Relaxed structures: Ga8P3NAs4

Biaxial strain was applied to Ga8P3NAs4 in the (0001) plane. Positive strain is tensile. The atoms and the rest of the lattice relaxed, so that the only stress is the imposed one.

Ga8P3NAs4 (R3m), -0.75% biaxial strain in the (0001) plane, relaxed in PBEsol:
{"group": "R3m", "cell": {"a": 7.623, "c": 18.942}, "sites": [["As", "3a", 0, 0, 0.6241], ["As", "9b", 0.0034, 0.5017, 0.624], ["Ga", "3a", 0, 0, 0.0159], ["Ga", "3a", 0, 0, 0.4968], ["Ga", "9b", 0.0024, 0.5012, 0.0031], ["Ga", "9b", 0.1825, 0.3649, 0.8273], ["N", "3a", 0, 0, 0.1251], ["P", "9b", 0.1671, 0.3342, 0.4583]]}

Ga8P3NAs4 (R3m), +0.75% biaxial strain in the (0001) plane, relaxed in PBEsol:
{"group": "R3m", "cell": {"a": 7.739, "c": 18.808}, "sites": [["As", "3a", 0, 0, 0.6246], ["As", "9b", 0.002, 0.501, 0.6247], ["Ga", "3a", 0, 0, 0.0149], ["Ga", "3a", 0, 0, 0.4962], ["Ga", "9b", 0.0019, 0.501, 0.0027], ["Ga", "9b", 0.1825, 0.3651, 0.827], ["N", "3a", 0, 0, 0.1247], ["P", "9b", 0.1669, 0.3338, 0.4589]]}

Ga8P3NAs4 (R3m), +1.5% biaxial strain in the (0001) plane, relaxed in PBEsol:
{"group": "R3m", "cell": {"a": 7.796, "c": 18.743}, "sites": [["As", "3a", 0, 0, 0.3751], ["As", "9b", 0.1673, 0.3346, 0.7084], ["Ga", "3a", 0, 0, 0.5042], ["Ga", "3a", 0, 0, 0.9856], ["Ga", "9b", 0.0318, 0.5159, 0.5065], ["Ga", "9b", 0.1675, 0.335, 0.3309], ["N", "3a", 0, 0, 0.8756], ["P", "9b", 0.0003, 0.5001, 0.8741]]}

Ga8P3NAs4 (R3m), +1.5% biaxial strain in the (0001) plane, other dimensions held, relaxed in PBEsol:
{"group": "R3m", "cell": {"a": 7.796, "c": 18.874}, "sites": [["As", "3a", 0, 0, 0.3752], ["As", "9b", 0.1674, 0.3348, 0.7085], ["Ga", "3a", 0, 0, 0.5039], ["Ga", "3a", 0, 0, 0.9853], ["Ga", "9b", 0.0316, 0.5158, 0.5064], ["Ga", "9b", 0.1676, 0.3351, 0.3308], ["N", "3a", 0, 0, 0.8755], ["P", "9b", 0.0001, 0.5, 0.8744]]}
